Relaxed structures: Ca2Ir2GeSi

One point defect at a time was put into Ca2Ir2GeSi: Si vacancy; Ca vacancy (14-fold site); Ir-on-Ge antisite. The perfect cell has 24 atoms. Its lattice was held, and the atoms relaxed.

Ca2Ir2GeSi (P4mm), relaxed in r2SCAN:
{"group": "P4mm", "cell": {"a": 4.148, "c": 6.954}, "sites": [["Ca", "1a", 0, 0, 0.0015], ["Ca", "1b", 0.5, 0.5, 0.6555], ["Ge", "1a", 0, 0, 0.5305], ["Ir", "2c", 0, 0.5, 0.3236], ["Si", "1b", 0.5, 0.5, 0.1458]]}

Ca2Ir2GeSi (P4mm), relaxed in PBEsol:
{"group": "P4mm", "cell": {"a": 4.115, "c": 6.931}, "sites": [["Ca", "1a", 0, 0, 0.9998], ["Ca", "1b", 0.5, 0.5, 0.6577], ["Ge", "1a", 0, 0, 0.5323], ["Ir", "2c", 0, 0.5, 0.3237], ["Si", "1b", 0.5, 0.5, 0.1433]]}

Ca2Ir2GeSi (P4mm), relaxed in r2SCAN+rVV10:
{"group": "P4mm", "cell": {"a": 4.136, "c": 6.904}, "sites": [["Ca", "1a", 0, 0, 0.0002], ["Ca", "1b", 0.5, 0.5, 0.6571], ["Ge", "1a", 0, 0, 0.5319], ["Ir", "2c", 0, 0.5, 0.3236], ["Si", "1b", 0.5, 0.5, 0.144]]}

A neutral Si vacancy in Ca2Ir2GeSi (P4mm), 24-atom cell, relaxed in r2SCAN:
{"group": "I4mm", "cell": {"a": 8.295, "c": 13.909}, "sites": [["Ca", "2a", 0, 0, 0.4223], ["Ca", "2a", 0, 0, 0.9275], ["Ca", "4b", 0, 0.5, 0.4286], ["Ca", "8c", 0.2436, 0.2436, 0.7453], ["Ge", "8c", 0.2484, 0.2484, 0.9874], ["Ir", "8d", 0, 0.2442, 0.5853], ["Ir", "8d", 0, 0.2457, 0.0903], ["Si", "2a", 0, 0, 0.1839], ["Si", "4b", 0, 0.5, 0.1684]]}

A neutral Si vacancy in Ca2Ir2GeSi (P4mm), 24-atom cell, relaxed in PBEsol:
{"group": "I4mm", "cell": {"a": 8.23, "c": 13.862}, "sites": [["Ca", "2a", 0, 0, 0.4212], ["Ca", "2a", 0, 0, 0.9258], ["Ca", "4b", 0, 0.5, 0.4281], ["Ca", "8c", 0.2441, 0.2441, 0.7462], ["Ge", "8c", 0.2486, 0.2486, 0.9862], ["Ir", "8d", 0, 0.2424, 0.5863], ["Ir", "8d", 0, 0.2455, 0.0898], ["Si", "2a", 0, 0, 0.185], ["Si", "4b", 0, 0.5, 0.1694]]}

A neutral Si vacancy in Ca2Ir2GeSi (P4mm), 24-atom cell, relaxed in r2SCAN+rVV10:
{"group": "I4mm", "cell": {"a": 8.273, "c": 13.807}, "sites": [["Ca", "2a", 0, 0, 0.4216], ["Ca", "2a", 0, 0, 0.9262], ["Ca", "4b", 0, 0.5, 0.4278], ["Ca", "8c", 0.2437, 0.2437, 0.7461], ["Ge", "8c", 0.2484, 0.2484, 0.9866], ["Ir", "8d", 0, 0.2436, 0.5857], ["Ir", "8d", 0, 0.2457, 0.0901], ["Si", "2a", 0, 0, 0.1847], ["Si", "4b", 0, 0.5, 0.1693]]}

A neutral Ca vacancy (14-fold site) in Ca2Ir2GeSi (P4mm), 24-atom cell, relaxed in r2SCAN:
{"group": "I4mm", "cell": {"a": 8.295, "c": 13.909}, "sites": [["Ca", "2a", 0, 0, 0.9223], ["Ca", "4b", 0, 0.5, 0.4236], ["Ca", "8c", 0.2446, 0.2446, 0.2513], ["Ge", "8c", 0.2453, 0.2453, 0.4852], ["Ir", "8d", 0, 0.2487, 0.5897], ["Ir", "8d", 0, 0.2515, 0.086], ["Si", "2a", 0, 0, 0.1686], ["Si", "2a", 0, 0, 0.6786], ["Si", "4b", 0, 0.5, 0.1763]]}

A neutral Ca vacancy (14-fold site) in Ca2Ir2GeSi (P4mm), 24-atom cell, relaxed in PBEsol:
{"group": "I4mm", "cell": {"a": 8.23, "c": 13.862}, "sites": [["Ca", "2a", 0, 0, 0.9213], ["Ca", "4b", 0, 0.5, 0.4228], ["Ca", "8c", 0.2451, 0.2451, 0.2517], ["Ge", "8c", 0.2451, 0.2451, 0.4841], ["Ir", "8d", 0, 0.2485, 0.5897], ["Ir", "8d", 0, 0.2514, 0.0859], ["Si", "2a", 0, 0, 0.1702], ["Si", "2a", 0, 0, 0.6803], ["Si", "4b", 0, 0.5, 0.1773]]}

A neutral Ca vacancy (14-fold site) in Ca2Ir2GeSi (P4mm), 24-atom cell, relaxed in r2SCAN+rVV10:
{"group": "I4mm", "cell": {"a": 8.273, "c": 13.807}, "sites": [["Ca", "2a", 0, 0, 0.9216], ["Ca", "4b", 0, 0.5, 0.4228], ["Ca", "8c", 0.2443, 0.2443, 0.252], ["Ge", "8c", 0.2452, 0.2452, 0.4844], ["Ir", "8d", 0, 0.2486, 0.5896], ["Ir", "8d", 0, 0.2514, 0.0859], ["Si", "2a", 0, 0, 0.1696], ["Si", "2a", 0, 0, 0.6796], ["Si", "4b", 0, 0.5, 0.177]]}

A neutral Ir-on-Ge antisite in Ca2Ir2GeSi (P4mm), 24-atom cell, relaxed in r2SCAN:
{"group": "I4mm", "cell": {"a": 8.295, "c": 13.909}, "sites": [["Ca", "2a", 0, 0, 0.0062], ["Ca", "2a", 0, 0, 0.5008], ["Ca", "4b", 0, 0.5, 0.4986], ["Ca", "8c", 0.2388, 0.2388, 0.1721], ["Ge", "2a", 0, 0, 0.733], ["Ge", "4b", 0, 0.5, 0.2409], ["Ir", "2a", 0, 0, 0.214], ["Ir", "8d", 0, 0.2472, 0.838], ["Ir", "8d", 0, 0.2477, 0.3411], ["Si", "8c", 0.2499, 0.2499, 0.9254]]}

A neutral Ir-on-Ge antisite in Ca2Ir2GeSi (P4mm), 24-atom cell, relaxed in PBEsol:
{"group": "I4mm", "cell": {"a": 8.23, "c": 13.862}, "sites": [["Ca", "2a", 0, 0, 0.0064], ["Ca", "2a", 0, 0, 0.5012], ["Ca", "4b", 0, 0.5, 0.4995], ["Ca", "8c", 0.2401, 0.2401, 0.1713], ["Ge", "2a", 0, 0, 0.7326], ["Ge", "4b", 0, 0.5, 0.2391], ["Ir", "2a", 0, 0, 0.2144], ["Ir", "8d", 0, 0.2469, 0.3401], ["Ir", "8d", 0, 0.2477, 0.8385], ["Si", "8c", 0.2499, 0.2499, 0.427]]}

A neutral Ir-on-Ge antisite in Ca2Ir2GeSi (P4mm), 24-atom cell, relaxed in r2SCAN+rVV10:
{"group": "I4mm", "cell": {"a": 8.273, "c": 13.807}, "sites": [["Ca", "2a", 0, 0, 0.0062], ["Ca", "2a", 0, 0, 0.5013], ["Ca", "4b", 0, 0.5, 0.4995], ["Ca", "8c", 0.2393, 0.2393, 0.1714], ["Ge", "2a", 0, 0, 0.7324], ["Ge", "4b", 0, 0.5, 0.2399], ["Ir", "2a", 0, 0, 0.2141], ["Ir", "8d", 0, 0.2473, 0.8379], ["Ir", "8d", 0, 0.2477, 0.341], ["Si", "8c", 0.2499, 0.2499, 0.9263]]}
